Relaxed structures: Si2GeO6

Biaxial strain was applied to Si2GeO6 in the (010) plane. Positive strain is tensile. Indices refer to the conventional cell of the ordered crystal (C222). On the hexagonal axes of the simpler crystal in which Ge and Si aren't told apart, (010) is of the type {10-10}. The atoms and the rest of the lattice relaxed, so that the only stress is the imposed one.

Si2GeO6 (C222), unstable to distortion according to a learned potential, relaxed in LDA (VASP):
{"group": "C222", "cell": {"a": 5.122, "b": 9.022, "c": 5.666}, "sites": [["Ge", "2b", 0, 0.5, 0], ["O", "4h", 0, 0.2193, 0.5], ["O", "8l", 0.2112, 0.3954, 0.1743], ["Si", "4k", 0.25, 0.25, 0.3362]]}

Si2GeO6 (C222), unstable to distortion according to a learned potential, relaxed in PBE+D3(BJ) (CP2K):
{"group": "C222", "cell": {"a": 5.142, "b": 9.019, "c": 5.681}, "sites": [["Ge", "2b", 0, 0.5, 0], ["O", "4h", 0, 0.2183, 0.5], ["O", "8l", 0.2129, 0.3967, 0.1738], ["Si", "4k", 0.25, 0.25, 0.3358]]}

Si2GeO6 (C222), -2% biaxial strain in the (010) plane, relaxed in r2SCAN (VASP):
{"group": "C222", "cell": {"a": 5.017, "b": 9.244, "c": 5.545}, "sites": [["Ge", "2b", 0, 0.5, 0], ["O", "4h", 0, 0.2166, 0.5], ["O", "8l", 0.2088, 0.3929, 0.1698], ["Si", "4k", 0.25, 0.25, 0.3311]]}

Si2GeO6 (C222), -2% biaxial strain in the (010) plane, relaxed in PBEsol (Quantum ESPRESSO):
{"group": "C222", "cell": {"a": 5.029, "b": 9.249, "c": 5.544}, "sites": [["Ge", "2b", 0, 0.5, 0], ["O", "4h", 0, 0.2162, 0.5], ["O", "8l", 0.2108, 0.3936, 0.1695], ["Si", "4k", 0.25, 0.25, 0.3307]]}

Si2GeO6 (C222), -2% biaxial strain in the (010) plane, relaxed in LDA (VASP):
{"group": "C222", "cell": {"a": 5.019, "b": 9.256, "c": 5.553}, "sites": [["Ge", "2b", 0, 0.5, 0], ["O", "4h", 0, 0.2183, 0.5], ["O", "8l", 0.2144, 0.3934, 0.1697], ["Si", "4k", 0.25, 0.25, 0.3306]]}

Si2GeO6 (C222), -2% biaxial strain in the (010) plane, relaxed in PBE+D3(BJ) (CP2K):
{"group": "C222", "cell": {"a": 5.039, "b": 9.242, "c": 5.568}, "sites": [["Ge", "2b", 0, 0.5, 0], ["O", "4h", 0, 0.217, 0.5], ["O", "8l", 0.2158, 0.3946, 0.1695], ["Si", "4k", 0.25, 0.25, 0.3306]]}

Si2GeO6 (C222), -1% biaxial strain in the (010) plane, relaxed in r2SCAN (VASP):
{"group": "C222", "cell": {"a": 5.068, "b": 9.137, "c": 5.601}, "sites": [["Ge", "2b", 0, 0.5, 0], ["O", "4h", 0, 0.2172, 0.5], ["O", "8l", 0.2073, 0.3937, 0.1718], ["Si", "4k", 0.25, 0.25, 0.3337]]}

Si2GeO6 (C222), -1% biaxial strain in the (010) plane, relaxed in PBEsol (Quantum ESPRESSO):
{"group": "C222", "cell": {"a": 5.08, "b": 9.141, "c": 5.601}, "sites": [["Ge", "2b", 0, 0.5, 0], ["O", "4h", 0, 0.2169, 0.5], ["O", "8l", 0.2092, 0.3944, 0.1716], ["Si", "4k", 0.25, 0.25, 0.3334]]}

Si2GeO6 (C222), -1% biaxial strain in the (010) plane, relaxed in LDA (VASP):
{"group": "C222", "cell": {"a": 5.07, "b": 9.141, "c": 5.609}, "sites": [["Ge", "2b", 0, 0.5, 0], ["O", "4h", 0, 0.2188, 0.5], ["O", "8l", 0.2127, 0.3943, 0.1721], ["Si", "4k", 0.25, 0.25, 0.3335]]}

Si2GeO6 (C222), -1% biaxial strain in the (010) plane, relaxed in PBE+D3(BJ) (CP2K):
{"group": "C222", "cell": {"a": 5.091, "b": 9.132, "c": 5.624}, "sites": [["Ge", "2b", 0, 0.5, 0], ["O", "4h", 0, 0.2177, 0.5], ["O", "8l", 0.2143, 0.3956, 0.1717], ["Si", "4k", 0.25, 0.25, 0.3333]]}

Si2GeO6 (C222), +1% biaxial strain in the (010) plane, relaxed in r2SCAN (VASP):
{"group": "C222", "cell": {"a": 5.171, "b": 8.913, "c": 5.714}, "sites": [["Ge", "2c", 0, 0.5, 0.5], ["O", "4g", 0, 0.2184, 0], ["O", "8l", 0.2047, 0.3956, 0.6755], ["Si", "4k", 0.25, 0.25, 0.8386]]}

Si2GeO6 (C222), +1% biaxial strain in the (010) plane, relaxed in LDA (VASP):
{"group": "C222", "cell": {"a": 5.173, "b": 8.902, "c": 5.723}, "sites": [["Ge", "2c", 0, 0.5, 0.5], ["O", "4g", 0, 0.2198, 0], ["O", "8l", 0.2098, 0.3965, 0.6764], ["Si", "4k", 0.25, 0.25, 0.8388]]}

Si2GeO6 (C222), +1% biaxial strain in the (010) plane, relaxed in PBE+D3(BJ) (CP2K):
{"group": "C222", "cell": {"a": 5.193, "b": 8.905, "c": 5.738}, "sites": [["Ge", "2c", 0, 0.5, 0.5], ["O", "4g", 0, 0.2187, 0], ["O", "8l", 0.2115, 0.3977, 0.6757], ["Si", "4k", 0.25, 0.25, 0.8383]]}

Si2GeO6 (C222), +2% biaxial strain in the (010) plane, relaxed in r2SCAN (VASP):
{"group": "C222", "cell": {"a": 5.222, "b": 8.801, "c": 5.771}, "sites": [["Ge", "2c", 0, 0.5, 0.5], ["O", "4g", 0, 0.219, 0], ["O", "8l", 0.2035, 0.3966, 0.6772], ["Si", "4k", 0.25, 0.25, 0.8408]]}

Si2GeO6 (C222), +2% biaxial strain in the (010) plane, relaxed in LDA (VASP):
{"group": "C222", "cell": {"a": 5.224, "b": 8.78, "c": 5.779}, "sites": [["Ge", "2c", 0, 0.5, 0.5], ["O", "4g", 0, 0.2203, 0], ["O", "8l", 0.2085, 0.3977, 0.6783], ["Si", "4k", 0.25, 0.25, 0.8412]]}

Si2GeO6 (C222), +2% biaxial strain in the (010) plane, relaxed in PBE+D3(BJ) (CP2K):
{"group": "C222", "cell": {"a": 5.245, "b": 8.787, "c": 5.795}, "sites": [["Ge", "2b", 0, 0.5, 0], ["O", "4h", 0, 0.2194, 0.5], ["O", "8l", 0.2106, 0.3989, 0.1775], ["Si", "4k", 0.25, 0.25, 0.3406]]}

Si2GeO6 (C222), +2% biaxial strain in the (010) plane, other dimensions held, relaxed in r2SCAN (VASP):
{"group": "C222", "cell": {"a": 5.222, "b": 9.025, "c": 5.771}, "sites": [["Ge", "2c", 0, 0.5, 0.5], ["O", "4g", 0, 0.2192, 0], ["O", "8l", 0.1992, 0.3937, 0.6758], ["Si", "4k", 0.25, 0.25, 0.8391]]}

Si2GeO6 (C222), +2% biaxial strain in the (010) plane, other dimensions held, relaxed in PBEsol (Quantum ESPRESSO):
{"group": "C222", "cell": {"a": 5.234, "b": 9.031, "c": 5.771}, "sites": [["Ge", "2b", 0, 0.5, 0], ["O", "4h", 0, 0.2191, 0.5], ["O", "8l", 0.201, 0.3944, 0.1756], ["Si", "4k", 0.25, 0.25, 0.3388]]}

Si2GeO6 (C222), +2% biaxial strain in the (010) plane, other dimensions held, relaxed in LDA (VASP):
{"group": "C222", "cell": {"a": 5.224, "b": 9.023, "c": 5.779}, "sites": [["Ge", "2c", 0, 0.5, 0.5], ["O", "4g", 0, 0.2204, 0], ["O", "8l", 0.2033, 0.3943, 0.6767], ["Si", "4k", 0.25, 0.25, 0.8394]]}

Si2GeO6 (C222), +2% biaxial strain in the (010) plane, other dimensions held, relaxed in PBE+D3(BJ) (CP2K):
{"group": "C222", "cell": {"a": 5.245, "b": 9.019, "c": 5.795}, "sites": [["Ge", "2b", 0, 0.5, 0], ["O", "4h", 0, 0.2196, 0.5], ["O", "8l", 0.2064, 0.3958, 0.176], ["Si", "4k", 0.25, 0.25, 0.3389]]}
